Relaxed structures: RbAgF6

In RbAgF6, every Ag atom was replaced by Cu or Au. Each began in the structure of RbAgF6, and the atoms and the lattice relaxed within its symmetry.

RbAgF6 (R-3m), relaxed in HSE06 (VASP):
{"group": "R-3m", "cell": {"a": 7.877, "c": 7.665}, "sites": [["Ag", "3b", 0, 0, 0.5], ["F", "18h", 0.1109, 0.2218, 0.6456], ["Rb", "3a", 0, 0, 0]]}

RbAgF6 (R-3m), relaxed in PBEsol (VASP):
{"group": "R-3m", "cell": {"a": 7.769, "c": 7.486}, "sites": [["Ag", "3b", 0, 0, 0.5], ["F", "18h", 0.1072, 0.5536, 0.3176], ["Rb", "3a", 0, 0, 0]]}

RbAgF6 (R-3m), relaxed in r2SCAN (VASP):
{"group": "R-3m", "cell": {"a": 7.711, "c": 7.454}, "sites": [["Ag", "3b", 0, 0, 0.5], ["F", "18h", 0.105, 0.5525, 0.3181], ["Rb", "3a", 0, 0, 0]]}

RbAgF6 (R-3m), relaxed in optB88-vdW (SIESTA):
{"group": "R-3m", "cell": {"a": 7.757, "c": 7.458}, "sites": [["Ag", "3b", 0, 0, 0.5], ["F", "18h", 0.1013, 0.5507, 0.3229], ["Rb", "3a", 0, 0, 0]]}

RbCuF6 (R-3m), relaxed in PBEsol (VASP):
{"group": "R-3m", "cell": {"a": 7.575, "c": 7.332}, "sites": [["Cu", "3b", 0, 0, 0.5], ["F", "18h", 0.1097, 0.2194, 0.6424], ["Rb", "3a", 0, 0, 0]]}

RbCuF6 (R-3m), relaxed in r2SCAN (VASP):
{"group": "R-3m", "cell": {"a": 7.52, "c": 7.305}, "sites": [["Cu", "3b", 0, 0, 0.5], ["F", "18h", 0.1103, 0.2205, 0.6421], ["Rb", "3a", 0, 0, 0]]}

RbCuF6 (R-3m), relaxed in optB88-vdW (SIESTA):
{"group": "R-3m", "cell": {"a": 7.554, "c": 7.309}, "sites": [["Cu", "3b", 0, 0, 0.5], ["F", "18h", 0.1094, 0.5547, 0.3122], ["Rb", "3a", 0, 0, 0]]}

RbAuF6 (R-3m), relaxed in PBEsol (VASP) (doubtful: two programs disagree under PBEsol):
{"group": "R-3m", "cell": {"a": 7.807, "c": 7.562}, "sites": [["Au", "3b", 0, 0, 0.5], ["F", "18h", 0.1065, 0.5532, 0.3188], ["Rb", "3a", 0, 0, 0]]}

RbAuF6 (R-3m), relaxed in r2SCAN (VASP) (doubtful: two programs disagree under PBEsol):
{"group": "R-3m", "cell": {"a": 7.745, "c": 7.519}, "sites": [["Au", "3b", 0, 0, 0.5], ["F", "18h", 0.1041, 0.552, 0.3195], ["Rb", "3a", 0, 0, 0]]}

RbAuF6 (R-3m), relaxed in optB88-vdW (SIESTA):
{"group": "R-3m", "cell": {"a": 7.773, "c": 7.525}, "sites": [["Au", "3b", 0, 0, 0.5], ["F", "18h", 0.101, 0.5505, 0.3233], ["Rb", "3a", 0, 0, 0]]}

RbCuF6 (R-3m), held on the lattice of RbAgF6, relaxed in HSE06 (VASP):
{"group": "R-3m", "cell": {"a": 7.879, "c": 7.664}, "sites": [["Cu", "3b", 0, 0, 0.5], ["F", "18h", 0.1047, 0.2095, 0.635], ["Rb", "3a", 0, 0, 0]]}

RbCuF6 (R-3m), held on the lattice of RbAgF6, relaxed in PBEsol (VASP):
{"group": "R-3m", "cell": {"a": 7.769, "c": 7.488}, "sites": [["Cu", "3b", 0, 0, 0.5], ["F", "18h", 0.107, 0.214, 0.6397], ["Rb", "3a", 0, 0, 0]]}

RbCuF6 (R-3m), held on the lattice of RbAgF6, relaxed in r2SCAN (VASP):
{"group": "R-3m", "cell": {"a": 7.71, "c": 7.453}, "sites": [["Cu", "3b", 0, 0, 0.5], ["F", "18h", 0.1077, 0.2154, 0.6395], ["Rb", "3a", 0, 0, 0]]}

RbCuF6 (R-3m), held on the lattice of RbAgF6, relaxed in optB88-vdW (SIESTA):
{"group": "R-3m", "cell": {"a": 7.758, "c": 7.455}, "sites": [["Cu", "3b", 0, 0, 0.5], ["F", "18h", 0.1093, 0.2186, 0.6428], ["Rb", "3a", 0, 0, 0]]}
